Trigonal Mo2IrAl9 from first principles

This crystal was modelled from Mo2CuAl9 (P312; itself made from MoAl5 by substitution) by replacing Cu by Ir.

Structure relaxed by r2SCAN in our DFT code. Relaxed separately: the hybrid HSE06 (our DFT code) and PBEsol (our DFT code).

Computing times, on virtual CPUs of a shared AMD EPYC server
Method | k-points | One run
r2SCAN (our DFT code) | 8×8×4 | 59 s on 1 CPU
PBEsol (our DFT code) | 8×8×4 | 31 s on 1 CPU
MS-PBEl (VASP) | 8×8×4 | not given
r2SCAN+SOC (our DFT code) | 8×8×4 | 3 min on 1 CPU
HSE06 (our DFT code) | 8×8×4 | 88 s on 6 CPUs
One run is the wall time to compute the 12-atom cell from scratch, at fixed geometry with those k-points, plus any analysis of its bands, orbitals and charges, which differs between methods.

The resistivity is only the part that phonons cause in a perfect, ordered crystal, by the Boltzmann equation with harmonic phonons and no thermal expansion. In tests, half of 74 compounds measured 1.1 to 2 times r2SCAN's value, or 1.2 to 2.1 times PBEsol's, in part from their defects. A quarter measured more, carbides often several times as much, and a few about a third less than was computed. Spin-orbit coupling is left out, and can matter with Ir: in tests with Ta, W, Re, Ir and Pt, leaving it out put the resistivity 4 to 36% low. The mean over directions is the inverse of the mean conductivity, and is near a polycrystal's value. HSE06 tends to make a metal's bands too wide and its moments too large, so a GGA is often nearer to measurement. The density of states is a broadened average over interpolated bands, and can be 20% or more from the value at the Fermi level itself.

The crystal is trigonal, P312 (No. 149), with a = 4.849 Å, c = 8.789 Å. Its sites are Al 6l (0.0114, 0.3430, 0.255), 1b (0, 0, 1/2), 1e (2/3, 1/3, 0), 1a (0, 0, 0); Ir 1d (1/3, 2/3, 1/2); Mo 1c (1/3, 2/3, 0), 1f (2/3, 1/3, 1/2).

At 0 K, r2SCAN finds no imaginary vibration in a supercell of 216 atoms.

Property | r2SCAN | HSE06 | PBEsol
Formation energy (eV/atom) | −0.321 | −0.334 | −0.287
Volume per atom (Å³) | 14.92 | 14.89 | 14.89
Resistivity from phonons at 300 K (mean over directions), in μΩ cm | 49.2 | n/a | 49.7
Bulk modulus (GPa) | n/a | n/a | 145
Density of states within 0.4 eV of E_F (states/eV per atom) | 0.31 | 0.24 | 0.33
Shear modulus (GPa) | n/a | n/a | 83

It has no band gap in r2SCAN. It has none in HSE06 either.